Trigonal TaVSn2S6TeSe from first principles

TaVSn2S6TeSe was derived from NbSnS3Se (P3m1; itself made from SnS2 by substitution) by replacing 50% of the Se by Te in an ordered pattern, then replacing Nb by Ta, then replacing 50% of the Ta by V in an ordered pattern.

We optimised the atoms and lattice with plane-wave rVV10 in our DFT code, keeping the symmetry. We then ran r2SCAN (our DFT code) on the result.

Computing times, on virtual CPUs of a shared Intel Xeon (Granite Rapids) server
Method | k-points | One run
rVV10 (our DFT code) | 10×10×1 | 2.8 min on 2 CPUs
r2SCAN (our DFT code) | 10×10×1 | 17 min on 1 CPU
HSE03 (our DFT code) | 6×6×1 | 11 min on 4 CPUs
One run is the wall time to compute the 12-atom cell from scratch, at fixed geometry with those k-points, plus any analysis of its bands, orbitals and charges, which differs between methods.

The density of states is a broadened average over interpolated bands, and can be 20% or more from the value at the Fermi level itself. The formation energy's elemental references include the S8 molecule. The spins were started parallel, and another order may lie lower. The geometry comes from the rVV10 functional, which tends to make lattice constants too large, by up to about 3%.

Property | Method and value
Formation energy (eV/atom) | rVV10 gives −0.608
Spin moment per atom (μB) | rVV10 gives 0.10, r2SCAN gives 0.10
Volume per atom (Å³) | rVV10 gives 23.15
Density of states within 0.4 eV of E_F (states/eV per atom) | rVV10 gives 0.40, r2SCAN gives 0.33

It has no band gap in rVV10, and the states at the Fermi level are mainly V d and Ta d. Local-orbital PBE in the program CP2K has no result, as it didn't converge within the allowed steps.

The crystal is trigonal (P3m1). Its primitive cell in fractional coordinates:
a, b, c = 3.627, 3.627, 24.386 Å; α, β, γ = 90°, 90°, 120°
S 0.6667 0.3333 0.1256
S 0.6667 0.3333 0.6315
S 0.3333 0.6667 0.0002
S 0.3333 0.6667 0.5061
S 0.3333 0.6667 0.2485
S 0.3333 0.6667 0.7521
Te 0 0 0.3714
Se 0 0 0.8777
V 0.6667 0.3333 0.2944
Ta 0.6667 0.3333 0.8103
Sn 0 0 0.0632
Sn 0 0 0.569